Relaxed structures: GaTe

Biaxial strain was applied to a sheet of GaTe in its plane. Positive strain is tensile. Only the atoms relaxed in the strained cells.

A sheet of GaTe, -2% biaxial strain in its plane, relaxed in r2SCAN (VASP):
4
Lattice="4.0058 0 0 -2.0029 3.4691 0 0 0 18.1209" pbc="T T F"
Te 2.003 1.156 6.552
Ga 0 2.313 7.846
Ga 0 2.313 10.275
Te 2.003 1.156 11.569

A sheet of GaTe, -2% biaxial strain in its plane, relaxed in PBEsol (GPAW):
4
Lattice="3.97 0 0 -1.985 3.4381 0 0 0 18.1209" pbc="T T F"
Te 1.985 1.146 6.529
Ga 0 2.292 7.844
Ga 0 2.292 10.277
Te 1.985 1.146 11.592

A sheet of GaTe, -1% biaxial strain in its plane, relaxed in r2SCAN (VASP):
4
Lattice="4.0466 0 0 -2.0233 3.5045 0 0 0 18.1209" pbc="T T F"
Te 2.023 1.168 6.569
Ga 0 2.336 7.845
Ga 0 2.336 10.276
Te 2.023 1.168 11.552

A sheet of GaTe, +1% biaxial strain in its plane, relaxed in r2SCAN (VASP):
4
Lattice="4.1284 0 0 -2.0642 3.5753 0 0 0 18.1209" pbc="T T F"
Te 2.064 1.192 6.604
Ga 0 2.384 7.843
Ga 0 2.384 10.278
Te 2.064 1.192 11.517

A sheet of GaTe, +2% biaxial strain in its plane, relaxed in r2SCAN (VASP):
4
Lattice="4.1693 0 0 -2.0846 3.6107 0 0 0 18.1209" pbc="T T F"
Te 2.085 1.204 6.621
Ga 0 2.407 7.842
Ga 0 2.407 10.279
Te 2.085 1.204 11.5
